Relaxed structures: NaAsF6

The outermost plane of F on both faces of a (001) film of NaAsF6 was replaced by H, Cl or Br. The film has 16 atoms in its cell. They relaxed, at the in-plane lattice that an earlier step gave it.

A (001) film of NaAsF6, about 8 Å thick (on the ordered crystal's own axes), relaxed in PBEsol (GPAW):
16
Lattice="5.7336 0 0 0 5.7336 0 0 0 20.5582" pbc="T T F"
F 2.867 2.867 6.358
F 1.616 1.616 8.125
F 4.118 1.616 8.125
As 2.867 2.867 8.087
F 1.616 4.118 8.125
F 4.118 4.118 8.125
Na 0 0 8.426
F 2.867 2.867 9.861
F 0 0 10.697
Na 2.867 2.867 12.132
F 1.251 1.251 12.434
F 4.482 1.251 12.434
F 1.251 4.482 12.434
F 4.482 4.482 12.434
As 0 0 12.471
F 0 0 14.2

A (001) film of NaAsF6, about 8 Å thick (on the ordered crystal's own axes), with H for the outermost F, relaxed in PBEsol (GPAW):
16
Lattice="5.7336 0 0 0 5.7336 0 0 0 20.8352" pbc="T T F"
H 2.867 2.867 6.586
As 2.867 2.867 8.099
F 1.596 1.596 8.166
F 4.138 1.596 8.166
F 1.596 4.138 8.166
F 4.138 4.138 8.166
Na 0 0 8.709
F 2.867 2.867 9.873
F 0 0 10.962
Na 2.867 2.867 12.127
As 0 0 12.736
F 1.271 1.271 12.669
F 4.462 1.271 12.669
F 1.271 4.462 12.669
F 4.462 4.462 12.669
H 0 0 14.249

A (001) film of NaAsF6, about 8 Å thick (on the ordered crystal's own axes), with Cl for the outermost F, relaxed in PBEsol (GPAW):
16
Lattice="5.7336 0 0 0 5.7336 0 0 0 20.8352" pbc="T T F"
Cl 2.867 2.867 6.018
As 2.867 2.867 8.182
F 1.609 1.609 8.253
F 4.125 1.609 8.253
F 1.609 4.125 8.253
F 4.125 4.125 8.253
Na 0 0 8.621
F 2.867 2.867 9.958
F 0 0 10.877
Na 2.867 2.867 12.214
F 1.258 1.258 12.582
F 4.475 1.258 12.582
F 1.258 4.475 12.582
F 4.475 4.475 12.582
As 0 0 12.653
Cl 0 0 14.818

A (001) film of NaAsF6, about 8 Å thick (on the ordered crystal's own axes), with Br for the outermost F, relaxed in PBEsol (GPAW):
16
Lattice="5.7336 0 0 0 5.7336 0 0 0 20.8352" pbc="T T F"
Br 2.867 2.867 5.851
As 2.867 2.867 8.183
F 1.606 1.606 8.257
F 4.128 1.606 8.257
F 1.606 4.128 8.257
F 4.128 4.128 8.257
Na 0 0 8.626
F 2.867 2.867 9.957
F 0 0 10.878
Na 2.867 2.867 12.21
F 1.261 1.261 12.579
F 4.472 1.261 12.579
F 1.261 4.472 12.579
F 4.472 4.472 12.579
As 0 0 12.652
Br 0 0 14.984
